Relaxed structures: NiGa

In NiGa, one Ga atom in 16 was replaced by Cd or In. All runs used one cell of 32 atoms, in which the atoms and the lattice relaxed.

NiGa (Pm-3m), relaxed in revTPSS (VASP):
{"group": "Pm-3m", "cell": {"a": 2.866}, "sites": [["Ga", "1b", 0.5, 0.5, 0.5], ["Ni", "1a", 0, 0, 0]]}

Cd substituting for Ga in NiGa (Pm-3m), 1 in 16, relaxed in PBE (GPAW):
{"group": "Fm-3m", "cell": {"a": 11.74}, "sites": [["Cd", "4b", 0, 0, 0.5], ["Ga", "4a", 0, 0, 0], ["Ga", "8c", 0.25, 0.25, 0.25], ["Ga", "24d", 0, 0.25, 0.25], ["Ga", "24e", 0, 0, 0.2519], ["Ni", "32f", 0.124, 0.124, 0.124], ["Ni", "32f", 0.1304, 0.1304, 0.3696]]}

In substituting for Ga in NiGa (Pm-3m), 1 in 16, relaxed in PBE (GPAW):
{"group": "Fm-3m", "cell": {"a": 11.75}, "sites": [["Ga", "4a", 0, 0, 0], ["Ga", "8c", 0.25, 0.25, 0.25], ["Ga", "24d", 0, 0.25, 0.25], ["Ga", "24e", 0, 0, 0.2494], ["In", "4b", 0, 0, 0.5], ["Ni", "32f", 0.1245, 0.1245, 0.1245], ["Ni", "32f", 0.1295, 0.1295, 0.3705]]}

In substituting for Ga in NiGa (Pm-3m), 1 in 16, relaxed in revTPSS (VASP):
{"group": "Fm-3m", "cell": {"a": 11.53}, "sites": [["Ga", "4a", 0, 0, 0], ["Ga", "8c", 0.25, 0.25, 0.25], ["Ga", "24d", 0, 0.25, 0.25], ["Ga", "24e", 0, 0, 0.2494], ["In", "4b", 0, 0, 0.5], ["Ni", "32f", 0.1246, 0.1246, 0.1246], ["Ni", "32f", 0.1296, 0.1296, 0.3704]]}
